Relaxed structures: AsSe

The crystal structure of AsSe at 4.5 GPa was changed from Cmc21 to C2/c, zinc blende or wurtzite. The composition was held, and the atoms and the lattice relaxed at 4.5 GPa within each structure's symmetry.

AsSe (Cmc21), at 4.5 GPa, relaxed in LDA (GPAW):
{"group": "Cmc2_1", "cell": {"a": 10.77, "b": 4.804, "c": 9.188}, "sites": [["As", "4a", 0, 0.0761, 0.0452], ["As", "8b", 0.1759, 0.429, 0.9608], ["Se", "4a", 0, 0.2687, 0.3414], ["Se", "8b", 0.1606, 0.2381, 0.6711]]}

AsSe (Cmc21), at 4.5 GPa, relaxed in vdW-DF-C09 (SIESTA):
{"group": "Cmc2_1", "cell": {"a": 10.992, "b": 4.947, "c": 9.382}, "sites": [["As", "4a", 0, 0.0829, 0.0433], ["As", "8b", 0.1753, 0.4327, 0.9622], ["Se", "4a", 0, 0.2655, 0.3399], ["Se", "8b", 0.1603, 0.2364, 0.6714]]}

AsSe (C2/c), at 4.5 GPa, relaxed in r2SCAN+D3(BJ) (VASP):
{"group": "C2/c", "cell": {"a": 9.807, "b": 8.593, "c": 8.961, "beta": 104.27}, "sites": [["As", "8f", 0.0208, 0.2017, 0.9567], ["As", "8f", 0.1742, 0.4132, 0.8814], ["Se", "4e", 0, 0.0215, 0.75], ["Se", "4e", 0, 0.4084, 0.25], ["Se", "8f", 0.2063, 0.3116, 0.6462]]}

AsSe (C2/c), at 4.5 GPa, relaxed in rev-vdW-DF2 (Quantum ESPRESSO):
{"group": "C2/c", "cell": {"a": 9.746, "b": 8.471, "c": 9.092, "beta": 104.12}, "sites": [["As", "8f", 0.0258, 0.2054, 0.9608], ["As", "8f", 0.18, 0.4232, 0.8815], ["Se", "4e", 0, 0.0211, 0.75], ["Se", "4e", 0, 0.394, 0.25], ["Se", "8f", 0.2069, 0.3214, 0.6399]]}

AsSe (C2/c), at 4.5 GPa, relaxed in vdW-DF-C09 (SIESTA):
{"group": "C2/c", "cell": {"a": 9.721, "b": 8.453, "c": 9.119, "beta": 104.21}, "sites": [["As", "8f", 0.0285, 0.2081, 0.964], ["As", "8f", 0.183, 0.4273, 0.8853], ["Se", "4e", 0, 0.0222, 0.75], ["Se", "4e", 0, 0.3884, 0.25], ["Se", "8f", 0.208, 0.3252, 0.6395]]}

AsSe (F-43m), at 4.5 GPa, relaxed in r2SCAN+D3(BJ) (VASP):
{"group": "F-43m", "cell": {"a": 5.99}, "sites": [["As", "4a", 0, 0, 0], ["Se", "4d", 0.25, 0.25, 0.75]]}

AsSe (F-43m), at 4.5 GPa, relaxed in rev-vdW-DF2 (Quantum ESPRESSO):
{"group": "F-43m", "cell": {"a": 6.035}, "sites": [["As", "4a", 0, 0, 0], ["Se", "4d", 0.25, 0.25, 0.75]]}

AsSe (F-43m), at 4.5 GPa, relaxed in vdW-DF-C09 (SIESTA):
{"group": "F-43m", "cell": {"a": 6.073}, "sites": [["As", "4a", 0, 0, 0], ["Se", "4d", 0.25, 0.25, 0.75]]}

AsSe (P63/mmc), at 4.5 GPa, relaxed in r2SCAN+D3(BJ) (VASP):
{"group": "P6_3/mmc", "cell": {"a": 4.526, "c": 5.382}, "sites": [["As", "2d", "1/3", "2/3", 0.75], ["Se", "2c", "1/3", "2/3", 0.25]]}

AsSe (P63/mmc), at 4.5 GPa, relaxed in rev-vdW-DF2 (Quantum ESPRESSO):
{"group": "P6_3/mmc", "cell": {"a": 4.563, "c": 5.454}, "sites": [["As", "2d", "1/3", "2/3", 0.75], ["Se", "2c", "1/3", "2/3", 0.25]]}

AsSe (P63/mmc), at 4.5 GPa, relaxed in LDA (GPAW):
{"group": "P6_3/mmc", "cell": {"a": 4.485, "c": 5.339}, "sites": [["As", "2d", "1/3", "2/3", 0.75], ["Se", "2c", "1/3", "2/3", 0.25]]}

AsSe (P63/mmc), at 4.5 GPa, relaxed in vdW-DF-C09 (SIESTA):
{"group": "P6_3/mmc", "cell": {"a": 4.597, "c": 5.5}, "sites": [["As", "2d", "1/3", "2/3", 0.75], ["Se", "2c", "1/3", "2/3", 0.25]]}
